Ta2AgCu3 (P3m1)

Ta2AgCu3 was modelled from Ti2AgCu3 (P3m1; itself made from Ti by substitution) by replacing Ti by Ta.

Structure relaxed by r2SCAN in the program VASP. Relaxed separately: PBEsol (Quantum ESPRESSO) and the machine-learned potential SevenNet-0.

Computing times, on virtual CPUs of a shared Intel Xeon server
Method | k-points | One run
r2SCAN (VASP) | 17×17×3 | not given
r2SCAN (GPAW) | 17×17×3 | 2 min on 8 CPUs
PBEsol (Quantum ESPRESSO) | 17×17×3 | not given
SevenNet-0 | n/a | under 1 s on 1 CPU
One run is the wall time to compute the 6-atom cell from scratch, at fixed geometry with those k-points, plus any analysis of its bands, orbitals and charges, which differs between methods.

The density of states is a broadened average over interpolated bands, and can be 20% or more from the value at the Fermi level itself.

The crystal is trigonal (P3m1). Its primitive cell in POSCAR format:
Ta2AgCu3
1.0
2.7824 0 0
-1.3912 2.4097 0
0 0 13.49
Ta Cu Ag
2 3 1
Direct
0.6667 0.3333 0.0733
0.6667 0.3333 0.413
0 0 0.2434
0.6667 0.3333 0.7635
0 0 0.9072
0 0 0.5996

Property | r2SCAN | PBEsol | SevenNet-0
Formation energy (eV/atom) | 0.267 | 0.231 | 0.239
Volume per atom (Å³) | 15.07 | 14.66 | 15.48
Bulk modulus (GPa) | n/a | n/a | 132
Density of states at E_F (states/eV per atom) | 0.60 | 0.62 | n/a

It has no band gap in r2SCAN.

At 0 K, SevenNet-0 finds it unstable, with imaginary vibration in a supercell of 24 atoms (down to 45i cm⁻¹). In r2SCAN it is unstable against its elements.